Relaxed structures: Cd3Sn3WO12

One point defect at a time was put into Cd3Sn3WO12: Sn vacancy; Cd-on-Sn antisite. The perfect cell has 38 atoms. Its lattice was held, and the atoms relaxed.

Cd3Sn3WO12 (R3), relaxed in r2SCAN:
{"group": "R3", "cell": {"a": 9.48, "c": 8.972}, "sites": [["Cd", "9b", 0.1154, 0.4188, 0.0183], ["O", "9b", 0.0125, 0.8388, 0.874], ["O", "9b", 0.0145, 0.7778, 0.4067], ["O", "9b", 0.1546, 0.4642, 0.2773], ["O", "9b", 0.1937, 0.0597, 0.1079], ["Sn", "9b", 0.0425, 0.7884, 0.648], ["W", "3a", 0, 0, 0.0034]]}

Cd3Sn3WO12 (R3), relaxed in PBEsol:
{"group": "R3", "cell": {"a": 9.471, "c": 8.984}, "sites": [["Cd", "9b", 0.1155, 0.4198, 0.0187], ["O", "9b", 0.0108, 0.8384, 0.8738], ["O", "9b", 0.0138, 0.7787, 0.4061], ["O", "9b", 0.1534, 0.4621, 0.2767], ["O", "9b", 0.1947, 0.0619, 0.1085], ["Sn", "9b", 0.044, 0.7881, 0.6482], ["W", "3a", 0, 0, 0.0038]]}

Cd3Sn3WO12 (R3), relaxed in r2SCAN+D3(BJ):
{"group": "R3", "cell": {"a": 9.451, "c": 8.949}, "sites": [["Cd", "9b", 0.1152, 0.4186, 0.0184], ["O", "9b", 0.0129, 0.8389, 0.874], ["O", "9b", 0.0146, 0.7782, 0.4065], ["O", "9b", 0.1549, 0.4642, 0.2774], ["O", "9b", 0.1944, 0.0603, 0.1081], ["Sn", "9b", 0.0427, 0.7883, 0.6478], ["W", "3a", 0, 0, 0.0036]]}

A neutral Sn vacancy in Cd3Sn3WO12 (R3), 38-atom cell, spin-polarized, relaxed in r2SCAN:
37
Lattice="4.7401 -2.7367 5.9813 -4.7401 -2.7367 5.9813 0 -5.4734 -5.9813" pbc="T T T"
O -1.157 -4.157 -0.61
O -0.742 -7.213 -0.508
O 1.855 -5.327 -0.43
Sn -2.297 -5.905 -0.24
Sn 1.409 -7.252 -0.127
W 0.013 -0.039 -0.005
O -3.181 -7.636 0.872
O 3.456 -6.94 0.883
O -0.494 -1.332 1.122
O -1.318 -5.608 1.609
O 0.874 -6.968 1.968
O 0.969 -4.117 2.324
Sn 0.869 -8.929 2.753
Sn -3.408 -4.428 2.86
Sn 2.611 -2.962 2.868
W -0.117 -5.565 2.971
Cd 3.515 -6.483 3.131
Cd -2.583 -7.923 3.22
Cd -0.83 -2.118 3.195
O -3.799 -6.262 3.342
O 2.659 -8.4 3.597
O 1.232 -1.724 3.677
O -1.351 -4.335 3.816
O -0.618 -6.897 4.094
O 1.526 -5.31 4.053
O 0.601 -9.287 4.804
O -3.872 -3.802 4.78
O 3.121 -2.885 4.873
Cd -1.334 -3.738 6.054
Cd -0.88 -7.54 6.219
Cd 2.347 -5.275 6.176
O 0.99 -3.619 6.561
O 1.234 -7.305 6.729
O -2.094 -5.59 6.743
O 1.823 -5.26 8.441
O -1.075 -3.931 8.408
O -0.748 -7.086 8.54

A neutral Sn vacancy in Cd3Sn3WO12 (R3), 38-atom cell, spin-polarized, relaxed in PBEsol:
37
Lattice="4.7355 -2.734 5.9894 -4.7355 -2.734 5.9894 0 -5.4681 -5.9894" pbc="T T T"
O -1.32 -4.069 -0.645
O -0.742 -7.215 -0.491
O 1.907 -5.323 -0.541
Sn 1.432 -7.213 -0.153
Sn -2.279 -5.875 -0.224
W 0.026 -0.067 0.011
O -3.159 -7.662 0.901
O 3.513 -6.945 0.951
O -0.515 -1.372 1.101
O -1.414 -5.6 1.703
O 0.891 -6.908 1.97
O 0.852 -4.068 2.098
Sn 0.868 -8.919 2.771
Sn -3.355 -4.47 2.876
Sn 2.559 -3.061 2.871
W -0.072 -5.528 2.978
Cd -2.543 -7.938 3.215
Cd 3.529 -6.541 3.177
Cd -0.841 -2.166 3.173
O -3.779 -6.31 3.387
O 2.701 -8.452 3.532
O 1.204 -1.769 3.657
O -1.355 -4.327 3.865
O 1.499 -4.95 4.003
O -0.451 -6.855 4.156
O 0.663 -9.285 4.836
O -3.87 -3.814 4.777
O 3.158 -2.782 4.88
Cd 2.218 -5.263 6.128
Cd -1.334 -3.759 6.102
Cd -0.921 -7.552 6.253
O 0.993 -3.581 6.591
O 1.166 -7.302 6.752
O -2.003 -5.625 6.789
O 1.812 -5.279 8.414
O -1.079 -3.915 8.464
O -0.754 -7.188 8.609

A neutral Sn vacancy in Cd3Sn3WO12 (R3), 38-atom cell, spin-polarized, relaxed in r2SCAN+D3(BJ):
37
Lattice="4.7254 -2.7282 5.9662 -4.7254 -2.7282 5.9662 0 -5.4564 -5.9662" pbc="T T T"
O -1.151 -4.134 -0.607
O -0.736 -7.181 -0.498
O 1.841 -5.298 -0.44
Sn -2.29 -5.881 -0.235
Sn 1.411 -7.222 -0.124
W 0.02 -0.05 -0.008
O -3.164 -7.614 0.876
O 3.44 -6.923 0.888
O -0.489 -1.337 1.123
O -1.347 -5.572 1.629
O 0.862 -6.939 1.961
O 0.945 -4.093 2.254
Sn 0.862 -8.905 2.748
Sn -3.384 -4.425 2.844
Sn 2.592 -2.978 2.862
W -0.114 -5.546 2.972
Cd 3.508 -6.467 3.13
Cd -2.57 -7.908 3.208
Cd -0.829 -2.114 3.191
O -3.782 -6.252 3.34
O 2.647 -8.371 3.587
O 1.228 -1.733 3.673
O -1.337 -4.323 3.831
O 1.522 -5.211 4.02
O -0.588 -6.887 4.091
O 0.601 -9.27 4.794
O -3.849 -3.806 4.769
O 3.121 -2.876 4.86
Cd -1.332 -3.723 6.047
Cd 2.335 -5.253 6.148
Cd -0.891 -7.523 6.206
O 0.988 -3.605 6.548
O 1.215 -7.273 6.697
O -2.084 -5.579 6.724
O 1.821 -5.249 8.419
O -1.075 -3.931 8.387
O -0.741 -7.076 8.523

A neutral Cd-on-Sn antisite in Cd3Sn3WO12 (R3), 38-atom cell, spin-polarized, relaxed in r2SCAN:
38
Lattice="4.7401 -2.7367 5.9813 -4.7401 -2.7367 5.9813 0 -5.4734 -5.9813" pbc="T T T"
W -0.005 -5.501 -5.914
O -1.266 -4.041 -0.571
O -0.725 -7.202 -0.528
O 1.891 -5.382 -0.521
Sn 1.421 -7.25 -0.188
Sn -2.248 -5.876 -0.237
Cd 0.779 -3.458 -0.151
O -3.169 -7.704 0.927
O 3.576 -7.04 0.974
O -0.456 -1.502 1.02
O -1.332 -5.751 1.651
O 0.986 -6.914 1.99
O 0.865 -4.08 2.082
Sn 0.87 -8.896 2.789
Sn 2.597 -2.983 2.813
Sn -3.419 -4.41 2.889
W -0.097 -5.558 2.972
Cd -2.575 -7.936 3.182
Cd 3.421 -6.462 3.153
Cd -0.861 -2.135 3.151
O -3.781 -6.238 3.536
O 2.686 -8.435 3.577
O 1.203 -1.784 3.616
O -1.373 -4.342 3.775
O 1.478 -4.993 3.992
O -0.475 -6.889 4.131
O -3.862 -3.818 4.796
O 0.68 -9.3 4.864
O 3.15 -2.797 4.859
Cd 2.159 -5.262 6.133
Cd -1.338 -3.718 6.084
Cd -0.877 -7.557 6.234
O 0.971 -3.562 6.583
O -2.077 -5.582 6.715
O 1.245 -7.353 6.789
O 1.773 -5.247 8.418
O -1.05 -3.898 8.482
O -0.766 -7.136 8.551

A neutral Cd-on-Sn antisite in Cd3Sn3WO12 (R3), 38-atom cell, spin-polarized, relaxed in PBEsol (doubtful):
38
Lattice="4.7355 -2.734 5.9894 -4.7355 -2.734 5.9894 0 -5.4681 -5.9894" pbc="T T T"
O 1.92 -5.376 -0.555
O -1.231 -4.016 -0.562
O -0.72 -7.177 -0.491
Sn 1.469 -7.25 -0.174
Sn -2.25 -5.864 -0.204
Cd 0.768 -3.495 -0.121
W 0.011 -0.047 0.019
O -3.183 -7.658 0.946
O 3.505 -7.066 0.947
O -0.419 -1.495 1.025
O -1.485 -5.612 1.786
O 0.868 -6.889 1.965
O 0.816 -4.067 1.985
Sn 0.853 -8.913 2.809
Sn -3.302 -4.457 2.846
Sn 2.548 -3.069 2.819
W -0.057 -5.529 3.02
Cd 3.458 -6.464 3.137
Cd -2.573 -7.955 3.17
Cd -0.859 -2.092 3.171
O 2.657 -8.393 3.589
O -3.759 -6.245 3.611
O 1.198 -1.806 3.633
O -1.306 -4.3 3.872
O 1.507 -4.932 3.981
O -0.441 -6.871 4.164
O -3.853 -3.809 4.757
O 3.158 -2.829 4.849
O 0.664 -9.315 4.873
Cd 2.163 -5.248 6.11
Cd -1.321 -3.71 6.12
Cd -0.883 -7.574 6.235
O 0.97 -3.573 6.606
O 1.195 -7.298 6.728
O -2.111 -5.579 6.7
O 1.826 -5.256 8.406
O -0.73 -7.159 8.525
O -1.072 -3.929 8.476

A neutral Cd-on-Sn antisite in Cd3Sn3WO12 (R3), 38-atom cell, spin-polarized, relaxed in r2SCAN+D3(BJ):
38
Lattice="4.7254 -2.7282 5.9662 -4.7254 -2.7282 5.9662 0 -5.4564 -5.9662" pbc="T T T"
O -1.255 -4.025 -0.567
O -0.718 -7.169 -0.514
O 1.89 -5.358 -0.532
Sn 1.425 -7.225 -0.18
Sn -2.241 -5.853 -0.234
Cd 0.776 -3.439 -0.156
W -0.002 -0.03 0.064
O -3.155 -7.676 0.929
O 3.549 -7.023 0.966
O -0.451 -1.498 1.025
O -1.36 -5.716 1.675
O 0.972 -6.881 1.972
O 0.837 -4.055 2.044
Sn 0.861 -8.87 2.785
Sn 2.573 -3 2.815
Sn -3.393 -4.405 2.873
W -0.09 -5.534 2.97
Cd 3.414 -6.443 3.144
Cd -0.86 -2.123 3.149
Cd -2.562 -7.917 3.168
O -3.767 -6.226 3.524
O 2.668 -8.404 3.57
O 1.198 -1.781 3.613
O -1.359 -4.329 3.796
O 1.487 -4.943 3.969
O -0.445 -6.88 4.119
O -3.847 -3.821 4.785
O 3.141 -2.8 4.847
O 0.673 -9.284 4.852
Cd 2.154 -5.24 6.108
Cd -1.334 -3.703 6.075
Cd -0.875 -7.535 6.216
O 0.963 -3.554 6.571
O -2.068 -5.569 6.698
O 1.232 -7.321 6.757
O 1.775 -5.235 8.397
O -0.756 -7.118 8.524
O -1.052 -3.901 8.458
